Relaxed structures: Rb2KAu3Bi2

Shear strain was applied to Rb2KAu3Bi2 between [0001] and [11-20]. The strain is the decrease of the right angle between them, in hundredths of a radian. Indices refer to the conventional cell of the ordered crystal (R-3m). Only the atoms relaxed in the strained cells.

Rb2KAu3Bi2 (R-3m), +1.5% shear strain between [0001] and [11-20], relaxed in HSE06 (VASP):
{"group": "P-1", "cell": {"a": 6.566, "b": 6.566, "c": 8.321, "alpha": 89.62, "beta": 67.18, "gamma": 60.0}, "sites": [["Au", "1b", 0, 0, 0.5], ["Au", "1f", 0.5, 0, 0.5], ["Au", "1h", 0.5, 0.5, 0.5], ["Bi", "2i", 0.4917, 0.2521, 0.7686], ["K", "1a", 0, 0, 0], ["Rb", "2i", 0.1584, 0.4218, 0.2592]]}

Rb2KAu3Bi2 (R-3m), +1.5% shear strain between [0001] and [11-20], relaxed in PBEsol (VASP):
{"group": "P-1", "cell": {"a": 6.345, "b": 6.345, "c": 8.211, "alpha": 89.61, "beta": 67.69, "gamma": 60.0}, "sites": [["Au", "1b", 0, 0, 0.5], ["Au", "1f", 0.5, 0, 0.5], ["Au", "1h", 0.5, 0.5, 0.5], ["Bi", "2i", 0.4854, 0.2552, 0.7784], ["K", "1a", 0, 0, 0], ["Rb", "2i", 0.1547, 0.4238, 0.2642]]}

Rb2KAu3Bi2 (R-3m), +1.5% shear strain between [0001] and [11-20], relaxed in r2SCAN (VASP):
{"group": "P-1", "cell": {"a": 6.493, "b": 6.493, "c": 8.271, "alpha": 89.61, "beta": 67.31, "gamma": 60.0}, "sites": [["Au", "1b", 0, 0, 0.5], ["Au", "1f", 0.5, 0, 0.5], ["Au", "1h", 0.5, 0.5, 0.5], ["Bi", "2i", 0.4882, 0.2539, 0.7739], ["K", "1a", 0, 0, 0], ["Rb", "2i", 0.1547, 0.4237, 0.2647]]}

Rb2KAu3Bi2 (R-3m), +3% shear strain between [0001] and [11-20], relaxed in HSE06 (VASP):
{"group": "P-1", "cell": {"a": 6.566, "b": 6.566, "c": 8.277, "alpha": 89.23, "beta": 67.47, "gamma": 60.01}, "sites": [["Au", "1b", 0, 0, 0.5], ["Au", "1f", 0.5, 0, 0.5], ["Au", "1h", 0.5, 0.5, 0.5], ["Bi", "2i", 0.4957, 0.248, 0.7686], ["K", "1a", 0, 0, 0], ["Rb", "2i", 0.1564, 0.424, 0.2591]]}

Rb2KAu3Bi2 (R-3m), +3% shear strain between [0001] and [11-20], relaxed in PBEsol (VASP):
{"group": "P-1", "cell": {"a": 6.345, "b": 6.345, "c": 8.168, "alpha": 89.22, "beta": 67.99, "gamma": 60.01}, "sites": [["Au", "1b", 0, 0, 0.5], ["Au", "1f", 0.5, 0, 0.5], ["Au", "1h", 0.5, 0.5, 0.5], ["Bi", "2i", 0.4897, 0.2508, 0.7785], ["K", "1a", 0, 0, 0], ["Rb", "2i", 0.1523, 0.4263, 0.2641]]}

Rb2KAu3Bi2 (R-3m), +3% shear strain between [0001] and [11-20], relaxed in r2SCAN (VASP):
{"group": "P-1", "cell": {"a": 6.493, "b": 6.493, "c": 8.228, "alpha": 89.23, "beta": 67.6, "gamma": 60.01}, "sites": [["Au", "1b", 0, 0, 0.5], ["Au", "1f", 0.5, 0, 0.5], ["Au", "1h", 0.5, 0.5, 0.5], ["Bi", "2i", 0.4922, 0.2498, 0.7739], ["K", "1a", 0, 0, 0], ["Rb", "2i", 0.1525, 0.426, 0.2646]]}

Rb2KAu3Bi2 (R-3m), +4.5% shear strain between [0001] and [11-20], relaxed in HSE06 (VASP):
{"group": "P-1", "cell": {"a": 6.567, "b": 6.567, "c": 8.234, "alpha": 88.84, "beta": 67.76, "gamma": 60.01}, "sites": [["Au", "1b", 0, 0, 0.5], ["Au", "1f", 0.5, 0, 0.5], ["Au", "1h", 0.5, 0.5, 0.5], ["Bi", "2i", 0.4996, 0.2441, 0.7687], ["K", "1a", 0, 0, 0], ["Rb", "2i", 0.1545, 0.4259, 0.259]]}

Rb2KAu3Bi2 (R-3m), +4.5% shear strain between [0001] and [11-20], relaxed in PBEsol (VASP):
{"group": "P-1", "cell": {"a": 6.345, "b": 6.345, "c": 8.126, "alpha": 88.83, "beta": 68.29, "gamma": 60.01}, "sites": [["Au", "1b", 0, 0, 0.5], ["Au", "1f", 0.5, 0, 0.5], ["Au", "1h", 0.5, 0.5, 0.5], ["Bi", "2i", 0.4938, 0.2465, 0.7786], ["K", "1a", 0, 0, 0], ["Rb", "2i", 0.15, 0.4287, 0.264]]}

Rb2KAu3Bi2 (R-3m), +4.5% shear strain between [0001] and [11-20], relaxed in r2SCAN (VASP):
{"group": "P-1", "cell": {"a": 6.493, "b": 6.493, "c": 8.185, "alpha": 88.84, "beta": 67.9, "gamma": 60.01}, "sites": [["Au", "1b", 0, 0, 0.5], ["Au", "1f", 0.5, 0, 0.5], ["Au", "1h", 0.5, 0.5, 0.5], ["Bi", "2i", 0.4962, 0.2457, 0.774], ["K", "1a", 0, 0, 0], ["Rb", "2i", 0.1505, 0.4281, 0.2644]]}
